Relaxed structures: KAgTe

A uniaxial stress strained KAgTe along [100]. Positive strain is tensile. Indices refer to the conventional cell of the ordered crystal (P4/nmm). The atoms and the rest of the lattice relaxed, so that the only stress is the imposed one.

KAgTe (P4/nmm), +0.5% uniaxial strain along [100], relaxed in PBEsol:
{"group": "Pmmn", "origin": 2, "cell": {"a": 4.72, "b": 4.743, "c": 7.861}, "sites": [["Ag", "2a", 0.25, 0.25, 0.0001], ["K", "2b", 0.25, 0.75, 0.6706], ["Te", "2b", 0.25, 0.75, 0.2109]]}

KAgTe (P4/nmm), +1% uniaxial strain along [100], relaxed in PBEsol:
{"group": "Pmmn", "origin": 2, "cell": {"a": 4.721, "b": 4.767, "c": 7.841}, "sites": [["Ag", "2a", 0.25, 0.25, 0.0002], ["K", "2b", 0.25, 0.75, 0.6711], ["Te", "2b", 0.25, 0.75, 0.2106]]}

KAgTe (P4/nmm), +1.5% uniaxial strain along [100], relaxed in PBEsol:
{"group": "Pmmn", "origin": 2, "cell": {"a": 4.722, "b": 4.79, "c": 7.822}, "sites": [["Ag", "2a", 0.25, 0.25, 0.0003], ["K", "2b", 0.25, 0.75, 0.6716], ["Te", "2b", 0.25, 0.75, 0.2104]]}

KAgTe (P4/nmm), +1.5% uniaxial strain along [100], other dimensions held, relaxed in PBEsol:
{"group": "Pmmn", "origin": 2, "cell": {"a": 4.72, "b": 4.79, "c": 7.88}, "sites": [["Ag", "2a", 0.25, 0.25, 0.0003], ["K", "2b", 0.25, 0.75, 0.6718], ["Te", "2b", 0.25, 0.75, 0.2095]]}
